Relaxed structures: Ta2AlC

Films of Ta2AlC with (10-10) faces were cut to different thicknesses. Each has the bulk's composition, and bare surfaces. The in-plane lattice was held at the bulk's, and all atoms relaxed.

The (10-10) surface of Ta2AlC (P63/mmc), 5.3 Å film, relaxed in r2SCAN:
16
Lattice="3.0763 0 0 0 13.9273 0 0 0 17.4278" pbc="T T F"
Al 0 3.482 5.789
Ta 0 8.946 7.208
Ta 0 11.945 7.208
C 1.538 7.468 7.354
C 1.538 13.423 7.354
Ta 0 0.936 7.826
Ta 0 6.028 7.826
Al 1.538 3.482 8.015
Al 0 10.445 9.413
Ta 1.538 7.899 9.602
Ta 1.538 12.992 9.602
C 0 0.504 10.074
C 0 6.46 10.074
Ta 1.538 1.982 10.22
Ta 1.538 4.982 10.22
Al 1.538 10.445 11.639

The (10-10) surface of Ta2AlC (P63/mmc), 5.3 Å film, relaxed in PBEsol:
16
Lattice="3.0676 0 0 0 13.8535 0 0 0 17.4278" pbc="T T F"
Al 0 3.463 5.796
Ta 0 8.9 7.201
Ta 0 11.88 7.201
C 1.534 7.431 7.362
C 1.534 13.35 7.362
Ta 0 0.929 7.836
Ta 0 5.998 7.836
Al 1.534 3.463 8.026
Al 0 10.39 9.402
Ta 1.534 7.856 9.592
Ta 1.534 12.924 9.592
C 0 0.504 10.066
C 0 6.423 10.066
Ta 1.534 1.973 10.227
Ta 1.534 4.954 10.227
Al 1.534 10.39 11.632

The (10-10) surface of Ta2AlC (P63/mmc), 8.0 Å film, relaxed in r2SCAN:
24
Lattice="3.0763 0 0 0 13.9273 0 0 0 20.0844" pbc="T T F"
Al 0 3.482 6.58
Ta 0 8.757 6.856
Ta 0 12.134 6.856
C 1.538 7.322 7.254
C 1.538 13.569 7.254
Ta 0 0.962 8.022
Ta 0 6.002 8.022
Al 1.538 3.482 8.837
Al 0 10.445 8.854
Ta 1.538 8.259 9.358
Ta 1.538 12.632 9.358
C 0 0 10.042
C 0 6.964 10.042
Ta 1.538 1.296 10.726
Ta 1.538 5.668 10.726
Al 0 3.482 11.231
Al 1.538 10.445 11.247
Ta 0 7.926 12.063
Ta 0 12.965 12.063
C 1.538 0.358 12.831
C 1.538 6.606 12.831
Ta 0 1.793 13.228
Ta 0 5.17 13.228
Al 0 10.445 13.504

The (10-10) surface of Ta2AlC (P63/mmc), 8.0 Å film, relaxed in PBEsol:
24
Lattice="3.0676 0 0 0 13.8535 0 0 0 20.0844" pbc="T T F"
Al 0 3.463 6.572
Ta 0 8.699 6.845
Ta 0 12.082 6.845
C 1.534 7.279 7.258
C 1.534 13.501 7.258
Ta 0 0.952 8.042
Ta 0 5.975 8.042
Al 1.534 3.463 8.849
Al 0 10.39 8.838
Ta 1.534 8.212 9.346
Ta 1.534 12.569 9.346
C 0 0 10.042
C 0 6.927 10.042
Ta 1.534 1.285 10.738
Ta 1.534 5.642 10.738
Al 0 3.463 11.246
Al 1.534 10.39 11.235
Ta 0 7.878 12.042
Ta 0 12.902 12.042
C 1.534 0.353 12.826
C 1.534 6.574 12.826
Ta 0 1.772 13.239
Ta 0 5.155 13.239
Al 0 10.39 13.512

The (10-10) surface of Ta2AlC (P63/mmc), 10.6 Å film, relaxed in r2SCAN:
32
Lattice="3.0763 0 0 0 13.9273 0 0 0 22.7411" pbc="T T F"
Al 0 3.482 6.706
Ta 0 8.609 6.751
Ta 0 12.281 6.751
C 1.538 7.212 7.229
C 1.538 13.679 7.229
Ta 0 1.027 8.083
Ta 0 5.937 8.083
Al 0 10.445 8.639
Al 1.538 3.482 9.042
Ta 1.538 8.269 9.258
Ta 1.538 12.621 9.258
C 0 6.98 10.03
C 0 13.911 10.03
Ta 1.538 1.236 10.852
Ta 1.538 5.728 10.852
Al 1.538 10.445 11.085
Al 0 3.482 11.656
Ta 0 8.199 11.889
Ta 0 12.691 11.889
C 1.538 0.017 12.711
C 1.538 6.947 12.711
Ta 0 1.306 13.483
Ta 0 5.658 13.483
Al 0 10.445 13.699
Al 1.538 3.482 14.102
Ta 1.538 7.99 14.658
Ta 1.538 12.901 14.658
C 0 0.249 15.512
C 0 6.715 15.512
Ta 1.538 1.646 15.99
Ta 1.538 5.318 15.99
Al 1.538 10.445 16.035

The (10-10) surface of Ta2AlC (P63/mmc), 10.6 Å film, relaxed in PBEsol:
32
Lattice="3.0676 0 0 0 13.8535 0 0 0 22.7411" pbc="T T F"
Al 0 3.463 6.697
Ta 0 8.524 6.741
Ta 0 12.257 6.741
C 1.534 7.149 7.239
C 1.534 13.631 7.239
Ta 0 1.03 8.114
Ta 0 5.897 8.114
Al 0 10.39 8.598
Al 1.534 3.463 9.055
Ta 1.534 8.217 9.247
Ta 1.534 12.564 9.247
C 0 6.945 10.036
C 0 13.836 10.036
Ta 1.534 1.225 10.866
Ta 1.534 5.702 10.866
Al 1.534 10.39 11.068
Al 0 3.463 11.674
Ta 0 8.152 11.875
Ta 0 12.628 11.875
C 1.534 0.018 12.705
C 1.534 6.909 12.705
Ta 0 1.29 13.494
Ta 0 5.637 13.494
Al 0 10.39 13.686
Al 1.534 3.463 14.143
Ta 1.534 7.956 14.627
Ta 1.534 12.824 14.627
C 0 0.222 15.502
C 0 6.705 15.502
Ta 1.534 1.597 16
Ta 1.534 5.33 16
Al 1.534 10.39 16.044

The (10-10) surface of Ta2AlC (P63/mmc), 13.3 Å film, relaxed in r2SCAN:
40
Lattice="3.0763 0 0 0 13.9273 0 0 0 25.3977" pbc="T T F"
Al 0 3.482 6.695
Ta 0 8.545 6.725
Ta 0 12.346 6.725
C 1.538 7.166 7.22
C 1.538 13.725 7.22
Ta 0 1.053 8.092
Ta 0 5.91 8.092
Al 0 10.445 8.57
Al 1.538 3.482 9.06
Ta 1.538 8.245 9.238
Ta 1.538 12.646 9.238
C 0 0.019 10.022
C 0 6.944 10.022
Ta 1.538 1.255 10.893
Ta 1.538 5.709 10.893
Al 1.538 10.445 11.02
Al 0 3.482 11.775
Ta 0 8.215 11.834
Ta 0 12.676 11.834
C 1.538 0 12.699
C 1.538 6.964 12.699
Ta 0 1.251 13.564
Ta 0 5.713 13.564
Al 0 10.445 13.622
Al 1.538 3.482 14.377
Ta 1.538 8.218 14.504
Ta 1.538 12.673 14.504
C 0 6.983 15.376
C 0 13.908 15.376
Ta 1.538 1.281 16.16
Ta 1.538 5.683 16.16
Al 1.538 10.445 16.338
Al 0 3.482 16.827
Ta 0 8.017 17.305
Ta 0 12.874 17.305
C 1.538 0.202 18.178
C 1.538 6.761 18.178
Ta 0 1.581 18.672
Ta 0 5.382 18.672
Al 0 10.445 18.703

The (10-10) surface of Ta2AlC (P63/mmc), 13.3 Å film, relaxed in PBEsol:
40
Lattice="3.0676 0 0 0 13.8535 0 0 0 25.3977" pbc="T T F"
Al 0 3.463 6.69
Ta 0 8.465 6.727
Ta 0 12.315 6.727
C 1.534 7.105 7.238
C 1.534 13.675 7.238
Ta 0 1.056 8.128
Ta 0 5.87 8.128
Al 0 10.39 8.548
Al 1.534 3.463 9.075
Ta 1.534 8.192 9.238
Ta 1.534 12.588 9.238
C 0 0.016 10.034
C 0 6.91 10.034
Ta 1.534 1.244 10.905
Ta 1.534 5.683 10.905
Al 1.534 10.39 11.015
Al 0 3.463 11.781
Ta 0 8.163 11.834
Ta 0 12.617 11.834
C 1.534 0 12.699
C 1.534 6.927 12.699
Ta 0 1.236 13.564
Ta 0 5.69 13.564
Al 0 10.39 13.617
Al 1.534 3.463 14.383
Ta 1.534 8.17 14.493
Ta 1.534 12.61 14.493
C 0 6.943 15.364
C 0 13.837 15.364
Ta 1.534 1.265 16.16
Ta 1.534 5.661 16.16
Al 1.534 10.39 16.323
Al 0 3.463 16.85
Ta 0 7.983 17.27
Ta 0 12.797 17.27
C 1.534 0.179 18.159
C 1.534 6.748 18.159
Ta 0 1.538 18.67
Ta 0 5.389 18.67
Al 0 10.39 18.707
